Magnetic moments of NaMnF3 (Pnma)

The starting structure is Materials Project mp-560242.

VASP relaxed the atoms and the lattice in PBE+U, with PBE PAW potentials (F, Na_pv, Mn_pv), a 520 eV cutoff, Gaussian smearing of 0.05 eV, U = 3.9 eV on Mn d and 4×3×4 k-points along the computed cell's own vectors. r2SCAN was run once at that geometry, with no U, from the same starting spins. The spins are collinear and spin–orbit coupling is left out, so no moment has an orbital part. An atom's moment is the part within a sphere round it, so the atoms' moments needn't add up to the cell's. In a test, such moments on V to Ni lay typically 0.2 to 0.4 μB from measured ordered moments. In a test, a search of spin orders like the one below ended with antiparallel spins for three in four known antiferromagnets, and with parallel ones for seven in eight ferromagnets.

Computing times, on virtual CPUs of a shared server
Method | k-points | Work | Runs | Total CPU time
PBE+U (VASP) | 4×3×4 | 1 cell of 20 atoms, relaxed | 6 | 2.1 h
r2SCAN (VASP) | 4×3×4 | 1 cell of 20 atoms, fixed geometry | 1 | 43 min
A total includes any relaxation, mostly from another method's geometry, and further runs for band edges, spin states, other properties or references, whose cells and meshes can differ.

The PBE+U formation energy is against the pure elements, each relaxed by the same method but with no U on Mn. It includes the fitted corrections of Wang et al. (2021) that the Materials Project uses: −0.462 eV for each F and −1.668 eV for each Mn. In a test on known compounds, such values lay typically 0.05 eV per atom from measured enthalpies, and over 0.18 in one case of ten. It doesn't show whether the crystal is stable against other compounds.

The crystal is orthorhombic (Pnma). Its 20-atom cell in JSON:
{"lattice_angstrom": [[5.8303, 0.0, 0.0], [0.0, 8.1167, 0.0], [0.0, 0.0, 5.6169]], "species": ["F", "F", "F", "F", "F", "F", "F", "F", "F", "F", "F", "F", "Na", "Na", "Na", "Na", "Mn", "Mn", "Mn", "Mn"], "fractional": [[0.5539, 0.25, 0.6184], [0.9461, 0.75, 0.1184], [0.0539, 0.25, 0.8816], [0.4461, 0.75, 0.3816], [0.304, 0.9372, 0.808], [0.196, 0.0628, 0.308], [0.804, 0.5628, 0.692], [0.696, 0.4372, 0.192], [0.304, 0.5628, 0.808], [0.196, 0.4372, 0.308], [0.804, 0.9372, 0.692], [0.696, 0.0628, 0.192], [0.9443, 0.25, 0.4848], [0.5557, 0.75, 0.9848], [0.4443, 0.25, 0.0152], [0.0557, 0.75, 0.5152], [0.5, 0.0, 0.5], [0.0, 0.0, 0.0], [0.0, 0.5, 0.0], [0.5, 0.5, 0.5]]}

Spin moments in μB, in the same order of atoms:
PBE+U: 0.00 0.00 0.00 0.00 0.00 0.00 0.00 0.00 0.00 0.00 0.00 0.00 0.00 0.00 0.00 0.00 4.66 −4.66 4.66 −4.66
r2SCAN: 0.00 0.00 0.00 0.00 0.00 0.00 0.00 0.00 0.00 0.00 0.00 0.00 0.00 0.00 0.00 0.00 4.60 −4.60 4.60 −4.60

Net spin moment of the 20-atom cell: PBE+U gives 0.00 μB, r2SCAN gives 0.00 μB
Formation energy: PBE+U gives −2.984 eV/atom
Volume: PBE+U gives 13.29 Å³ per atom

In PBE+U the state given has antiparallel spins that cancel, and a gap at the computed k-points. Its spins started with sizes of 5 μB on Mn. The crystal was first relaxed from a start with parallel spins, and two other patterns of signs were then tried at that geometry. The lower lay 17 meV per atom of Mn below the first state, so it was relaxed in its turn and is the one given. The first had parallel spins, with a net moment of 20.00 μB for this cell. An order that wasn't tried may lie lower. The relaxation kept the symmetry of the atoms and their starting spins. Any distortions of under 0.02 Å were then averaged out.

The measured lattice constant a is 5.747 Å (Crystallography Open Database entry 1527946, 1969), while PBE+U gives 5.830 Å. The measured lattice constant b is 8.004 Å (Crystallography Open Database entry 1527946, 1969), while PBE+U gives 8.117 Å. The measured lattice constant c is 5.548 Å (Crystallography Open Database entry 1527946, 1969), while PBE+U gives 5.617 Å.